Tetragonal CaCo4In6 from first principles

The starting structure is a calculated one from the Alexandria database (agm002260044).

r2SCAN: meta-GGA DFT (our DFT code), gave the structure
HSE06: hybrid DFT (our DFT code), at the r2SCAN geometry
PBEsol: plane-wave DFT (our DFT code), relaxed for itself
SevenNet-0: machine-learned potential, relaxed for itself

Computing times, on virtual CPUs of a shared Intel Xeon server
Method | k-points | One run
r2SCAN (our DFT code) | 7×7×7 | 3.7 min on 4 CPUs
r2SCAN (VASP) | 7×7×7 | not given
PBEsol (our DFT code) | 7×7×7 | 3 min on 2 CPUs
HSE06 (our DFT code) | 7×7×7 | 4.8 min on 16 CPUs
HISS (our DFT code) | 7×7×7 | 4.8 min on 16 CPUs
SevenNet-0 | n/a | under 1 s on 1 CPU
PBEsol+DMFT (w2dynamics) | 6×6×6 | not given
One run is the wall time to compute the 11-atom cell from scratch, at fixed geometry with those k-points, plus any analysis of its bands, orbitals and charges, which differs between methods. DMFT's k-points and times are for primitive cells, which can have fewer atoms, and one run covers its bands and all the iterations of its loop.

r2SCAN tends to overstate a metal's moments. HSE06 tends to make a metal's bands too wide and its moments too large, so a GGA is often nearer to measurement. The density of states is a broadened average over interpolated bands, and can be 20% or more from the value at the Fermi level itself. Bulk CaCo4In6 was computed with parallel spins. At its relaxed geometry under PBEsol, the lower of two antiparallel starts ends within 15 meV per magnetic atom, so the true order is left open. That test may not hold for r2SCAN, which finds much larger moments.

{"space_group": "I-42m (No. 121)", "abc_angstrom": [6.76, 6.76, 9.561], "angles": [90, 90, 90], "sites": [["Ca", "2a", 0, 0, 0], ["Co", "8i", 0.351, 0.351, 0.061], ["In", "4c", 0, 0.5, 0], ["In", "8i", 0.1884, 0.1884, 0.2805]]}

At 0 K, PBEsol finds no imaginary vibration at the zone centre.

Property | Method and value
Formation energy (eV/atom) | r2SCAN gives −0.091, PBEsol gives −0.077, SevenNet-0 gives −0.098
Spin moment per atom (μB) | r2SCAN gives 0.52, HSE06 gives 0.59, PBEsol gives 0.28
Volume per atom (Å³) | r2SCAN gives 19.86, PBEsol gives 18.92, SevenNet-0 gives 19.72
Bulk modulus (GPa) | PBEsol gives 89, SevenNet-0 gives 61
Density of states within 0.4 eV of E_F (states/eV per atom) | r2SCAN gives 0.52, HSE06 gives 0.25, PBEsol gives 0.97
Shear modulus (GPa) | PBEsol gives 38, SevenNet-0 gives 15

It has no band gap in r2SCAN, and the states at the Fermi level are mainly Co d. It has none in HSE06 or HISS either. Dynamical mean-field theory (PBEsol+DMFT in w2dynamics; U = 7.3 eV and J = 0.88 eV on Co d) describes the paramagnet at 600 K. Such results depend on U and J. The paramagnet is a Fermi liquid. It has a mass enhancement of 1.9 and no large unscreened d moment.